Relaxed structures: La2Rh3ZnSi4

In La2Rh3ZnSi4, one Rh atom in 12 (5-fold site) was replaced by Co or Au. All runs used one cell of 40 atoms, in which the atoms and the lattice relaxed.

La2Rh3ZnSi4 (P-4m2), relaxed in r2SCAN+rVV10:
{"group": "P-4m2", "cell": {"a": 4.214, "c": 9.955}, "sites": [["La", "2g", 0, 0.5, 0.2534], ["Rh", "1a", 0, 0, 0], ["Rh", "2g", 0, 0.5, 0.6203], ["Si", "1c", 0.5, 0.5, 0.5], ["Si", "1d", 0, 0, 0.5], ["Si", "2g", 0, 0.5, 0.8639], ["Zn", "1b", 0.5, 0.5, 0]]}

La2Rh3ZnSi4 (P-4m2), relaxed in HSE12s:
{"group": "P-4m2", "cell": {"a": 4.221, "c": 9.905}, "sites": [["La", "2g", 0, 0.5, 0.2541], ["Rh", "1a", 0, 0, 0], ["Rh", "2g", 0, 0.5, 0.6175], ["Si", "1c", 0.5, 0.5, 0.5], ["Si", "1d", 0, 0, 0.5], ["Si", "2g", 0, 0.5, 0.8615], ["Zn", "1b", 0.5, 0.5, 0]]}

La2Rh3ZnSi4 (P-4m2), relaxed in HSE06:
{"group": "P-4m2", "cell": {"a": 4.22, "c": 9.936}, "sites": [["La", "2g", 0, 0.5, 0.2543], ["Rh", "1a", 0, 0, 0], ["Rh", "2g", 0, 0.5, 0.6184], ["Si", "1c", 0.5, 0.5, 0.5], ["Si", "1d", 0, 0, 0.5], ["Si", "2g", 0, 0.5, 0.8616], ["Zn", "1b", 0.5, 0.5, 0]]}

Co substituting for Rh (5-fold site) in La2Rh3ZnSi4 (P-4m2), 1 in 12, relaxed in r2SCAN:
40
Lattice="0 8.4395 0 -8.4256 0 0 4.2128 4.2198 9.948" pbc="T T T"
Rh 0 4.264 0.007
Rh 0 8.395 0.007
Si -6.31 4.22 1.352
Si -2.116 4.22 1.352
Si -6.31 8.439 1.352
Si -2.116 8.439 1.352
La 0 2.11 2.4
La -4.213 6.33 2.437
La -4.213 2.11 2.626
La 0 6.33 2.621
Rh -6.333 4.218 3.805
Rh -2.092 4.218 3.805
Rh -6.333 8.441 3.805
Rh -2.092 8.441 3.805
Si 0 4.005 5.039
Si -4.213 4.331 4.976
Si -6.195 6.33 4.98
Si -2.231 6.33 4.98
Si -4.213 8.328 4.976
Si 0 8.654 5.039
Si -1.897 10.549 5.028
Si 1.897 10.549 5.028
Rh 0 6.33 5.98
Rh -4.213 10.549 5.995
Rh -4.213 6.33 6.315
Co 0 10.549 6.307
La -2.089 4.206 7.413
La 2.089 4.206 7.413
La -2.089 8.453 7.413
La 2.089 8.453 7.413
Si 0 6.33 8.445
Si -4.213 10.549 8.464
Si 0 10.549 8.593
Si -4.213 6.33 8.717
Rh 0 4.225 9.937
Zn -1.978 6.33 9.938
Zn 1.978 6.33 9.938
Rh 0 8.434 9.937
Zn -2.183 10.549 9.931
Zn 2.183 10.549 9.931

Co substituting for Rh (5-fold site) in La2Rh3ZnSi4 (P-4m2), 1 in 12, relaxed in PBEsol:
40
Lattice="0 8.3687 0 -8.3597 0 0 4.1798 4.1844 9.8734" pbc="T T T"
Rh 0 4.234 0.003
Rh 0 8.319 0.003
Si -6.261 4.184 1.345
Si -2.098 4.184 1.345
Si -6.261 8.369 1.345
Si -2.098 8.369 1.345
La 0 2.092 2.403
La -4.18 6.277 2.441
La -4.18 2.092 2.587
La 0 6.277 2.587
Rh -6.285 4.181 3.763
Rh -2.075 4.181 3.763
Rh -6.285 8.372 3.763
Rh -2.075 8.372 3.763
Si -4.18 4.268 4.937
Si -6.174 6.277 4.941
Si -2.186 6.277 4.941
Si -4.18 8.285 4.937
Si 0 4.001 5.005
Si 0 8.552 5.005
Si -1.914 10.461 4.994
Si 1.914 10.461 4.994
Rh 0 6.277 5.975
Rh -4.18 10.461 5.985
Rh -4.18 6.277 6.248
Co 0 10.461 6.245
La -2.075 4.175 7.357
La 2.075 4.175 7.357
La -2.075 8.378 7.357
La 2.075 8.378 7.357
Si 0 6.277 8.404
Si -4.18 10.461 8.412
Si 0 10.461 8.51
Si -4.18 6.277 8.635
Rh 0 4.184 9.86
Zn -1.985 6.277 9.865
Zn 1.985 6.277 9.865
Rh 0 8.369 9.86
Zn -2.146 10.461 9.857
Zn 2.146 10.461 9.857

Co substituting for Rh (5-fold site) in La2Rh3ZnSi4 (P-4m2), 1 in 12, relaxed in r2SCAN+rVV10:
40
Lattice="0 8.4122 0 -8.401 0 0 4.2005 4.2061 9.9225" pbc="T T T"
Rh 0 4.255 0.006
Rh 0 8.363 0.006
Si -6.292 4.206 1.348
Si -2.109 4.206 1.348
Si -6.292 8.412 1.348
Si -2.109 8.412 1.348
La 0 2.103 2.395
La -4.201 6.309 2.432
La -4.201 2.103 2.614
La 0 6.309 2.61
Rh -6.315 4.204 3.791
Rh -2.086 4.204 3.791
Rh -6.315 8.414 3.791
Rh -2.086 8.414 3.791
Si 0 3.996 5.027
Si -4.201 4.315 4.963
Si -6.179 6.309 4.967
Si -2.222 6.309 4.967
Si -4.201 8.303 4.963
Si 0 8.622 5.027
Si -1.895 10.515 5.016
Si 1.895 10.515 5.016
Rh 0 6.309 5.971
Rh -4.201 10.515 5.985
Rh -4.201 6.309 6.302
Co 0 10.515 6.292
La -2.084 4.193 7.396
La 2.084 4.193 7.396
La -2.084 8.425 7.396
La 2.084 8.425 7.396
Si 0 6.309 8.427
Si -4.201 10.515 8.444
Si 0 10.515 8.57
Si -4.201 6.309 8.698
Rh 0 4.213 9.911
Zn -1.974 6.309 9.914
Zn 1.974 6.309 9.914
Rh 0 8.405 9.911
Zn -2.172 10.515 9.905
Zn 2.172 10.515 9.905

Co substituting for Rh (5-fold site) in La2Rh3ZnSi4 (P-4m2), 1 in 12, relaxed in HSE06:
40
Lattice="0 8.4329 0 -8.4093 0 0 4.2047 4.2165 9.8982" pbc="T T T"
Rh 0 4.264 0.016
Rh 0 8.386 0.016
Si -6.289 4.215 1.365
Si -2.121 4.215 1.365
Si -6.289 8.434 1.365
Si -2.121 8.434 1.365
La 0 2.108 2.382
La -4.205 6.325 2.429
La -4.205 2.108 2.635
La 0 6.325 2.615
Rh -6.322 4.22 3.806
Rh -2.088 4.22 3.806
Rh -6.322 8.43 3.806
Rh -2.088 8.43 3.806
Si 0 3.99 5.014
Si -4.205 4.341 4.959
Si -6.16 6.325 4.963
Si -2.249 6.325 4.963
Si -4.205 8.308 4.959
Si 0 8.659 5.014
Si -1.885 10.541 5.002
Si 1.885 10.541 5.002
Rh 0 6.325 5.888
Rh -4.205 10.541 5.926
Rh -4.205 6.325 6.312
Co 0 10.541 6.26
La -2.086 4.204 7.372
La 2.086 4.204 7.372
La -2.086 8.445 7.372
La 2.086 8.445 7.372
Si 0 6.325 8.336
Si -4.205 10.541 8.382
Si 0 10.541 8.524
Si -4.205 6.325 8.697
Zn -1.93 6.325 9.885
Zn 1.93 6.325 9.885
Rh 0 8.451 9.887
Zn -2.182 10.541 9.876
Zn 2.182 10.541 9.876
Rh 0 12.631 9.887

Au substituting for Rh (5-fold site) in La2Rh3ZnSi4 (P-4m2), 1 in 12, relaxed in r2SCAN:
40
Lattice="0 8.4827 0 -8.4873 0 0 4.2437 4.2414 9.9863" pbc="T T T"
Rh -4.244 0.03 0.011
Rh -4.244 4.211 0.011
Zn -6.371 6.362 0.014
Zn -2.117 6.362 0.014
Si -6.371 4.241 1.361
Si -2.116 4.241 1.361
Si -6.371 8.483 1.361
Si -2.116 8.483 1.361
La -4.244 2.121 2.464
La -4.244 6.362 2.547
La 0 6.362 2.46
La 0 2.121 2.619
Rh -6.37 4.237 3.801
Rh -2.118 4.237 3.801
Rh -6.37 8.487 3.801
Rh -2.118 8.487 3.801
Si -6.214 2.121 4.948
Si -2.274 2.121 4.948
Si 0 4.393 4.95
Si 0 8.331 4.95
Si -4.244 4.186 4.977
Si -2.061 6.362 4.979
Si 2.061 6.362 4.979
Si -4.244 8.538 4.977
Rh -4.244 6.362 6.097
Au 0 10.603 6.173
Rh 0 6.362 6.273
Rh -4.244 10.603 6.265
La -2.129 4.236 7.451
La 2.129 4.236 7.451
La -2.129 8.489 7.451
La 2.129 8.489 7.451
Si -4.244 6.362 8.545
Si 0 6.362 8.685
Si -4.244 10.603 8.687
Si 0 10.603 8.763
Rh -4.244 4.286 9.984
Zn -2.194 6.362 9.984
Zn 2.194 6.362 9.984
Rh -4.244 8.438 9.984

Au substituting for Rh (5-fold site) in La2Rh3ZnSi4 (P-4m2), 1 in 12, relaxed in PBEsol:
40
Lattice="0 8.4135 0 -8.4191 0 0 4.2096 4.2068 9.9082" pbc="T T T"
Rh -4.21 0.033 0.01
Rh -4.21 4.173 0.01
Zn -6.331 6.31 0.012
Zn -2.088 6.31 0.012
Si -6.318 4.208 1.352
Si -2.102 4.208 1.352
Si -6.318 8.413 1.352
Si -2.102 8.413 1.352
La -4.21 2.103 2.467
La -4.21 6.31 2.517
La 0 6.31 2.46
La 0 2.103 2.574
Rh -6.319 4.203 3.762
Rh -2.1 4.203 3.762
Rh -6.319 8.418 3.762
Rh -2.1 8.418 3.762
Si -6.195 2.103 4.914
Si -2.224 2.103 4.914
Si -4.21 4.175 4.938
Si 0 4.325 4.914
Si -2.07 6.31 4.94
Si 2.07 6.31 4.94
Si 0 8.295 4.914
Si -4.21 8.445 4.938
Rh -4.21 6.31 6.087
Rh 0 6.31 6.203
Rh -4.21 10.517 6.199
Au 0 10.517 6.159
La -2.114 4.204 7.394
La 2.114 4.204 7.394
La -2.114 8.416 7.394
La 2.114 8.416 7.394
Si -4.21 6.31 8.502
Si 0 6.31 8.592
Si -4.21 10.517 8.598
Si 0 10.517 8.691
Rh -4.21 4.244 9.906
Zn -2.152 6.31 9.906
Zn 2.152 6.31 9.906
Rh -4.21 8.377 9.906

Au substituting for Rh (5-fold site) in La2Rh3ZnSi4 (P-4m2), 1 in 12, relaxed in r2SCAN+rVV10:
40
Lattice="0 8.4556 0 -8.4595 0 0 4.2298 4.2278 9.9601" pbc="T T T"
Rh -4.23 0.03 0.011
Rh -4.23 4.198 0.011
Zn -6.349 6.342 0.014
Zn -2.111 6.342 0.014
Si -6.35 4.228 1.356
Si -2.109 4.228 1.356
Si -6.35 8.456 1.356
Si -2.109 8.456 1.356
La -4.23 2.114 2.459
La -4.23 6.342 2.538
La 0 6.342 2.454
La 0 2.114 2.608
Rh -6.349 4.224 3.788
Rh -2.111 4.224 3.788
Rh -6.349 8.459 3.788
Rh -2.111 8.459 3.788
Si -6.198 2.114 4.937
Si -2.261 2.114 4.937
Si 0 4.375 4.938
Si 0 8.309 4.938
Si -4.23 4.175 4.964
Si -2.056 6.342 4.967
Si 2.056 6.342 4.967
Si -4.23 8.509 4.964
Rh -4.23 6.342 6.087
Au 0 10.569 6.162
Rh 0 6.342 6.258
Rh -4.23 10.569 6.25
La -2.122 4.222 7.434
La 2.122 4.222 7.434
La -2.122 8.461 7.434
La 2.122 8.461 7.434
Si -4.23 6.342 8.525
Si 0 6.342 8.661
Si -4.23 10.569 8.664
Si 0 10.569 8.735
Rh -4.23 4.272 9.958
Zn -2.185 6.342 9.958
Zn 2.185 6.342 9.958
Rh -4.23 8.412 9.958

Au substituting for Rh (5-fold site) in La2Rh3ZnSi4 (P-4m2), 1 in 12, relaxed in HSE12s:
40
Lattice="0 8.4682 0 -8.4777 0 0 4.2388 4.2341 9.9184" pbc="T T T"
Rh -4.239 0.05 0.011
Zn -6.459 2.117 0
Zn -2.018 2.117 0
Rh -4.239 4.184 0.011
Zn -6.359 6.351 0.015
Zn -2.118 6.351 0.015
Si -6.368 4.236 1.371
Si -2.11 4.236 1.371
Si -6.368 8.467 1.371
Si -2.11 8.467 1.371
La -4.239 2.117 2.444
La 0 6.351 2.439
La -4.239 6.351 2.534
La 0 2.117 2.638
Rh -6.362 4.233 3.798
Rh -2.116 4.233 3.798
Rh -6.362 8.469 3.798
Rh -2.116 8.469 3.798
Si -6.185 2.117 4.905
Si -2.293 2.117 4.905
Si -4.239 4.168 4.938
Si 0 4.408 4.913
Si -2.042 6.351 4.946
Si 2.042 6.351 4.946
Si 0 8.294 4.913
Si -4.239 8.534 4.938
Rh -4.239 6.351 6.003
Au 0 10.585 6.102
Rh 0 6.351 6.238
Rh -4.239 10.585 6.214
La -2.128 4.22 7.393
La 2.128 4.22 7.393
La -2.128 8.482 7.393
La 2.128 8.482 7.393
Si -4.239 6.351 8.432
Si 0 6.351 8.63
Si -4.239 10.585 8.625
Si 0 10.585 8.696
Rh 4.239 4.292 9.917
Rh 4.239 8.41 9.917

Au substituting for Rh (5-fold site) in La2Rh3ZnSi4 (P-4m2), 1 in 12, relaxed in HSE06:
40
Lattice="0 8.4696 0 -8.4764 0 0 4.2382 4.2348 9.9386" pbc="T T T"
Rh -4.238 0.059 0.01
Zn -6.461 2.117 0
Zn -2.015 2.117 0
Rh -4.238 4.176 0.01
Zn -6.353 6.352 0.014
Zn -2.123 6.352 0.014
Si -6.366 4.239 1.371
Si -2.11 4.239 1.371
Si -6.366 8.466 1.371
Si -2.11 8.466 1.371
La 0 6.352 2.439
La -4.238 2.117 2.454
La -4.238 6.352 2.541
La 0 2.117 2.651
Rh -6.362 4.233 3.799
Rh -2.115 4.233 3.799
Rh -6.362 8.471 3.799
Rh -2.115 8.471 3.799
Si -6.186 2.117 4.918
Si -2.291 2.117 4.918
Si -4.238 4.165 4.95
Si 0 4.407 4.925
Si 0 8.297 4.925
Si -4.238 8.539 4.95
Si -2.038 6.352 4.957
Si 2.038 6.352 4.957
Rh -4.238 6.352 6.014
Au 0 10.587 6.117
Rh -4.238 10.587 6.238
Rh 0 6.352 6.26
La -2.129 4.217 7.407
La 2.129 4.217 7.407
La -2.129 8.488 7.407
La 2.129 8.488 7.407
Si -4.238 6.352 8.441
Si 0 6.352 8.646
Si -4.238 10.587 8.652
Si 0 10.587 8.71
Rh 4.238 4.31 9.938
Rh 4.238 8.395 9.938
